Computed properties of GeSb2S2Te2 (I-4m2)

The starting structure is that of GeSb2Te4 (I-4m2), with half of the Te replaced by S in one ordered arrangement.

The DFT code relaxed the cell in PBE, with the DFT code's soft PAW datasets, plane waves to 420 eV, Gaussian smearing of 0.1 eV. A copy was also relaxed with the machine-learned potential PET-OMat-S.

Computing times, on virtual CPUs of a shared Intel Xeon (Granite Rapids) server
Method | k-points | One run
PBE | 8×8×8 | 2.8 min on 1 CPU
PET-OMat-S | n/a | under 1 s on 1 CPU
One run is the wall time to compute the 7-atom cell from scratch, at fixed geometry with those k-points, plus any analysis of its bands, orbitals and charges, which differs between methods.

A machine-learned potential finds that this structure, once disturbed, distorts and gains at least 107 meV per atom. The formation energy's elemental references include the S8 molecule.

The crystal is tetragonal, I-4m2 (No. 119), with a = 5.904 Å, c = 10.917 Å. Its sites are S 4e (0, 0, 0.2481); Ge 2a (0, 0, 0); Sb 2b (0, 0, 1/2), 2d (1/2, 0, 1/4); Te 4f (0, 1/2, 0.0315). Ge has 2 S at 2.71 and 4 Te at 2.97 Å.

Property | Method and value
Formation energy (eV/atom) | PBE gives −0.002, PET-OMat-S gives −0.011
Volume per atom (Å³) | PBE gives 27.18, PET-OMat-S gives 27.06

It has no band gap in PBE.

At 0 K, PET-OMat-S finds it unstable, with imaginary vibration at the zone centre (down to 184i cm⁻¹).